Relaxed structures: SrAuAs

In SrAuAs, one Au atom in 12 (site 2 of 2) was replaced by Cu, Zn or Hg. All runs used one cell of 36 atoms, in which the atoms and the lattice relaxed.

SrAuAs (P-6m2), relaxed in HSE06:
{"group": "P-6m2", "cell": {"a": 4.48, "c": 12.894}, "sites": [["As", "1d", "1/3", "2/3", 0.5], ["As", "2g", 0, 0, 0.1709], ["Au", "1b", 0, 0, 0.5], ["Au", "2h", "1/3", "2/3", 0.1649], ["Sr", "1e", "2/3", "1/3", 0], ["Sr", "2i", "2/3", "1/3", 0.3344]]}

Cu substituting for Au (site 2 of 2) in SrAuAs (P-6m2), 1 in 12, relaxed in r2SCAN:
{"group": "P3m1", "cell": {"a": 8.924, "c": 12.864}, "sites": [["As", "1a", 0, 0, 0.5004], ["As", "1b", "1/3", "2/3", 0.1697], ["As", "1b", "1/3", "2/3", 0.8281], ["As", "3d", 0.3172, 0.1586, 0.1702], ["As", "3d", 0.3336, 0.1668, 0.8292], ["As", "3d", 0.5002, 0.0003, 0.4992], ["Au", "1a", 0, 0, 0.8365], ["Au", "1b", "1/3", "2/3", 0.5005], ["Au", "3d", 0.3335, 0.1668, 0.4996], ["Au", "3d", 0.5001, 0.0002, 0.8361], ["Au", "3d", 0.5023, 0.0046, 0.1651], ["Cu", "1a", 0, 0, 0.1663], ["Sr", "1c", "2/3", "1/3", 0.0022], ["Sr", "1c", "2/3", "1/3", 0.331], ["Sr", "1c", "2/3", "1/3", 0.6655], ["Sr", "3d", 0.1665, 0.333, 0.6658], ["Sr", "3d", 0.167, 0.3341, 0.0004], ["Sr", "3d", 0.1671, 0.3342, 0.3343]]}

Cu substituting for Au (site 2 of 2) in SrAuAs (P-6m2), 1 in 12, relaxed in PBEsol:
{"group": "P3m1", "cell": {"a": 8.847, "c": 12.71}, "sites": [["As", "1a", 0, 0, 0.5002], ["As", "1b", "1/3", "2/3", 0.17], ["As", "1b", "1/3", "2/3", 0.8274], ["As", "3d", 0.3177, 0.1589, 0.1704], ["As", "3d", 0.3336, 0.1668, 0.8289], ["As", "3d", 0.5001, 0.0003, 0.4989], ["Au", "1a", 0, 0, 0.8365], ["Au", "1b", "1/3", "2/3", 0.5005], ["Au", "3d", 0.3335, 0.1668, 0.4996], ["Au", "3d", 0.5, 0.0001, 0.8364], ["Au", "3d", 0.5021, 0.0041, 0.1653], ["Cu", "1a", 0, 0, 0.1663], ["Sr", "1c", "2/3", "1/3", 0.0023], ["Sr", "1c", "2/3", "1/3", 0.331], ["Sr", "1c", "2/3", "1/3", 0.6655], ["Sr", "3d", 0.1666, 0.3331, 0.6657], ["Sr", "3d", 0.1668, 0.3336, 0.0005], ["Sr", "3d", 0.1669, 0.3339, 0.3344]]}

Cu substituting for Au (site 2 of 2) in SrAuAs (P-6m2), 1 in 12, relaxed in HSE06:
{"group": "P3m1", "cell": {"a": 8.926, "c": 12.895}, "sites": [["As", "1a", 0, 0, 0.5001], ["As", "1b", "1/3", "2/3", 0.1699], ["As", "1b", "1/3", "2/3", 0.8288], ["As", "3d", 0.32, 0.16, 0.1699], ["As", "3d", 0.3335, 0.1667, 0.8294], ["As", "3d", 0.5001, 0.0002, 0.4993], ["Au", "1a", 0, 0, 0.836], ["Au", "1b", "1/3", "2/3", 0.5003], ["Au", "3d", 0.3335, 0.1668, 0.4996], ["Au", "3d", 0.5001, 0.0002, 0.8355], ["Au", "3d", 0.502, 0.004, 0.1655], ["Cu", "1a", 0, 0, 0.1668], ["Sr", "1c", "2/3", "1/3", 0.0018], ["Sr", "1c", "2/3", "1/3", 0.3316], ["Sr", "1c", "2/3", "1/3", 0.6655], ["Sr", "3d", 0.1665, 0.3331, 0.6657], ["Sr", "3d", 0.1669, 0.3338, 0.0005], ["Sr", "3d", 0.1669, 0.3339, 0.3343]]}

Zn substituting for Au (site 2 of 2) in SrAuAs (P-6m2), 1 in 12, relaxed in r2SCAN:
{"group": "P3m1", "cell": {"a": 8.927, "c": 12.929}, "sites": [["As", "1a", 0, 0, 0.4977], ["As", "1b", "1/3", "2/3", 0.1699], ["As", "1b", "1/3", "2/3", 0.8265], ["As", "3d", 0.0001, 0.5001, 0.5003], ["As", "3d", 0.3232, 0.1616, 0.1728], ["As", "3d", 0.3327, 0.1663, 0.8277], ["Au", "1a", 0, 0, 0.8458], ["Au", "1b", "1/3", "2/3", 0.5029], ["Au", "3d", 0.3333, 0.1666, 0.5005], ["Au", "3d", 0.501, 0.0021, 0.8355], ["Au", "3d", 0.5011, 0.0022, 0.1648], ["Sr", "1c", "2/3", "1/3", 0.3354], ["Sr", "1c", "2/3", "1/3", 0.6656], ["Sr", "1c", "2/3", "1/3", 0.9991], ["Sr", "3d", 0.1651, 0.3303, 0.6671], ["Sr", "3d", 0.1684, 0.3368, 0.3372], ["Sr", "3d", 0.1699, 0.3399, 0.9961], ["Zn", "1a", 0, 0, 0.1509]]}

Zn substituting for Au (site 2 of 2) in SrAuAs (P-6m2), 1 in 12, relaxed in PBEsol:
{"group": "P3m1", "cell": {"a": 8.848, "c": 12.782}, "sites": [["As", "1a", 0, 0, 0.4966], ["As", "1b", "1/3", "2/3", 0.1703], ["As", "1b", "1/3", "2/3", 0.8254], ["As", "3d", 0, 0.5, 0.4999], ["As", "3d", 0.3242, 0.1621, 0.1727], ["As", "3d", 0.3326, 0.1663, 0.8274], ["Au", "1a", 0, 0, 0.8449], ["Au", "1b", "1/3", "2/3", 0.5034], ["Au", "3d", 0.3332, 0.1666, 0.5008], ["Au", "3d", 0.5008, 0.0016, 0.1644], ["Au", "3d", 0.5008, 0.0016, 0.836], ["Sr", "1c", "2/3", "1/3", 0.335], ["Sr", "1c", "2/3", "1/3", 0.6657], ["Sr", "1c", "2/3", "1/3", 0.9991], ["Sr", "3d", 0.1653, 0.3305, 0.667], ["Sr", "3d", 0.1685, 0.337, 0.3372], ["Sr", "3d", 0.1699, 0.3398, 0.9964], ["Zn", "1a", 0, 0, 0.1545]]}

Zn substituting for Au (site 2 of 2) in SrAuAs (P-6m2), 1 in 12, relaxed in HSE06:
{"group": "P3m1", "cell": {"a": 8.936, "c": 12.966}, "sites": [["As", "1a", 0, 0, 0.4968], ["As", "1b", "1/3", "2/3", 0.1695], ["As", "1b", "1/3", "2/3", 0.8267], ["As", "3d", 0, 0.5, 0.5001], ["As", "3d", 0.3247, 0.1624, 0.1717], ["As", "3d", 0.3327, 0.1663, 0.8283], ["Au", "1a", 0, 0, 0.8431], ["Au", "1b", "1/3", "2/3", 0.5032], ["Au", "3d", 0.3332, 0.1666, 0.5006], ["Au", "3d", 0.5006, 0.0012, 0.1653], ["Au", "3d", 0.5009, 0.0018, 0.8348], ["Sr", "1c", "2/3", "1/3", 0.3363], ["Sr", "1c", "2/3", "1/3", 0.6653], ["Sr", "1c", "2/3", "1/3", 0.9981], ["Sr", "3d", 0.1652, 0.3305, 0.6668], ["Sr", "3d", 0.1687, 0.3374, 0.3382], ["Sr", "3d", 0.1697, 0.3394, 0.9954], ["Zn", "1a", 0, 0, 0.1572]]}

Hg substituting for Au (site 2 of 2) in SrAuAs (P-6m2), 1 in 12, relaxed in r2SCAN:
{"group": "P3m1", "cell": {"a": 8.975, "c": 12.903}, "sites": [["As", "1a", 0, 0, 0.4977], ["As", "1b", "1/3", "2/3", 0.1707], ["As", "1b", "1/3", "2/3", 0.8256], ["As", "3d", 0.001, 0.5005, 0.5014], ["As", "3d", 0.3325, 0.1662, 0.8283], ["As", "3d", 0.3394, 0.1697, 0.1778], ["Au", "1a", 0, 0, 0.8489], ["Au", "1b", "1/3", "2/3", 0.5019], ["Au", "3d", 0.0002, 0.5001, 0.1647], ["Au", "3d", 0.3331, 0.1665, 0.501], ["Au", "3d", 0.5015, 0.003, 0.8346], ["Hg", "1a", 0, 0, 0.131], ["Sr", "1c", "2/3", "1/3", 0.0005], ["Sr", "1c", "2/3", "1/3", 0.3396], ["Sr", "1c", "2/3", "1/3", 0.6656], ["Sr", "3d", 0.1647, 0.3295, 0.6671], ["Sr", "3d", 0.1673, 0.3346, 0.3358], ["Sr", "3d", 0.173, 0.346, 0.9954]]}

Hg substituting for Au (site 2 of 2) in SrAuAs (P-6m2), 1 in 12, relaxed in PBEsol:
{"group": "P3m1", "cell": {"a": 8.895, "c": 12.74}, "sites": [["As", "1a", 0, 0, 0.4975], ["As", "1b", "1/3", "2/3", 0.171], ["As", "1b", "1/3", "2/3", 0.8245], ["As", "3d", 0.0011, 0.5006, 0.5012], ["As", "3d", 0.3319, 0.1659, 0.8277], ["As", "3d", 0.3386, 0.1693, 0.1785], ["Au", "1a", 0, 0, 0.8528], ["Au", "1b", "1/3", "2/3", 0.5022], ["Au", "3d", 0.3331, 0.1665, 0.5009], ["Au", "3d", 0.5002, 0.0004, 0.1644], ["Au", "3d", 0.5016, 0.0031, 0.8345], ["Hg", "1a", 0, 0, 0.1305], ["Sr", "1c", "2/3", "1/3", 0.0002], ["Sr", "1c", "2/3", "1/3", 0.3394], ["Sr", "1c", "2/3", "1/3", 0.6653], ["Sr", "3d", 0.1644, 0.3288, 0.6673], ["Sr", "3d", 0.1672, 0.3343, 0.3355], ["Sr", "3d", 0.1739, 0.3479, 0.9956]]}

Hg substituting for Au (site 2 of 2) in SrAuAs (P-6m2), 1 in 12, relaxed in HSE06:
{"group": "P3m1", "cell": {"a": 8.972, "c": 12.948}, "sites": [["As", "1a", 0, 0, 0.4975], ["As", "1b", "1/3", "2/3", 0.1697], ["As", "1b", "1/3", "2/3", 0.8259], ["As", "3d", 0.0008, 0.5004, 0.5016], ["As", "3d", 0.3325, 0.1663, 0.8284], ["As", "3d", 0.339, 0.1695, 0.177], ["Au", "1a", 0, 0, 0.8468], ["Au", "1b", "1/3", "2/3", 0.502], ["Au", "3d", 0.0007, 0.5003, 0.1653], ["Au", "3d", 0.333, 0.1665, 0.501], ["Au", "3d", 0.5014, 0.0029, 0.8341], ["Hg", "1a", 0, 0, 0.1362], ["Sr", "1c", "2/3", "1/3", 0.0001], ["Sr", "1c", "2/3", "1/3", 0.3397], ["Sr", "1c", "2/3", "1/3", 0.6655], ["Sr", "3d", 0.1648, 0.3295, 0.6671], ["Sr", "3d", 0.1674, 0.3347, 0.3362], ["Sr", "3d", 0.1725, 0.3449, 0.995]]}
